Relaxed structures: Cu3AgI4

In Cu3AgI4, every I atom was replaced by Cl or Br. Each began in the structure of Cu3AgI4, and the atoms and the lattice relaxed within its symmetry.

Cu3AgI4 (P-43m), relaxed in r2SCAN (VASP):
{"group": "P-43m", "cell": {"a": 6.154}, "sites": [["Ag", "1b", 0.5, 0.5, 0.5], ["Cu", "3d", 0, 0, 0.5], ["I", "4e", 0.2373, 0.2373, 0.7627]]}

Cu3AgI4 (P-43m), relaxed in LDA (SIESTA):
{"group": "P-43m", "cell": {"a": 6.042}, "sites": [["Ag", "1b", 0.5, 0.5, 0.5], ["Cu", "3d", 0, 0, 0.5], ["I", "4e", 0.2381, 0.2381, 0.7619]]}

Cu3AgCl4 (P-43m), relaxed in r2SCAN (VASP):
{"group": "P-43m", "cell": {"a": 5.507}, "sites": [["Ag", "1b", 0.5, 0.5, 0.5], ["Cl", "4e", 0.2316, 0.2316, 0.7684], ["Cu", "3d", 0, 0, 0.5]]}

Cu3AgCl4 (P-43m), relaxed in PBEsol (VASP):
{"group": "P-43m", "cell": {"a": 5.438}, "sites": [["Ag", "1b", 0.5, 0.5, 0.5], ["Cl", "4e", 0.2323, 0.2323, 0.7677], ["Cu", "3d", 0, 0, 0.5]]}

Cu3AgCl4 (P-43m), relaxed in LDA (SIESTA):
{"group": "P-43m", "cell": {"a": 5.386}, "sites": [["Ag", "1b", 0.5, 0.5, 0.5], ["Cl", "4e", 0.2324, 0.2324, 0.7676], ["Cu", "3d", 0, 0, 0.5]]}

Cu3AgBr4 (P-43m), relaxed in r2SCAN (VASP):
{"group": "P-43m", "cell": {"a": 5.799}, "sites": [["Ag", "1b", 0.5, 0.5, 0.5], ["Br", "4e", 0.2342, 0.2342, 0.7658], ["Cu", "3d", 0, 0, 0.5]]}
